Relaxed structures: Cs2PtC2

Superlattices of Cs2PtC2 and K2PtC2 were built with (11-20) interfaces. Each has n planes of Cs and then n of K, and n was varied. Each stands free: its atoms and lattice relaxed, so the two kinds of layer share one in-plane lattice. The two pure crystals are given unstrained, in the same structure.

CsKPtC2 (P2/m), 1 + 1 superlattice, relaxed in PBEsol (VASP):
{"group": "P2/m", "cell": {"a": 5.189, "b": 5.388, "c": 9.359, "beta": 90.11}, "sites": [["C", "2m", 0.3773, 0, 0.9969], ["C", "2n", 0.377, 0.5, 0.503], ["Cs", "2n", 0.2796, 0.5, 0.1676], ["K", "2m", 0.2605, 0, 0.6662], ["Pt", "1a", 0, 0, 0], ["Pt", "1f", 0, 0.5, 0.5]]}

CsKPtC2 (P2/c), 2 + 2 superlattice, relaxed in PBEsol (VASP):
{"group": "P2/c", "cell": {"a": 5.21, "b": 10.711, "c": 9.239, "beta": 90.15}, "sites": [["C", "4g", 0.3778, 0.1102, 0.2516], ["C", "4g", 0.378, 0.3569, 0.7483], ["Cs", "4g", 0.2668, 0.3724, 0.087], ["K", "4g", 0.2744, 0.1203, 0.581], ["Pt", "2e", 0, 0.1115, 0.25], ["Pt", "2e", 0, 0.358, 0.75]]}
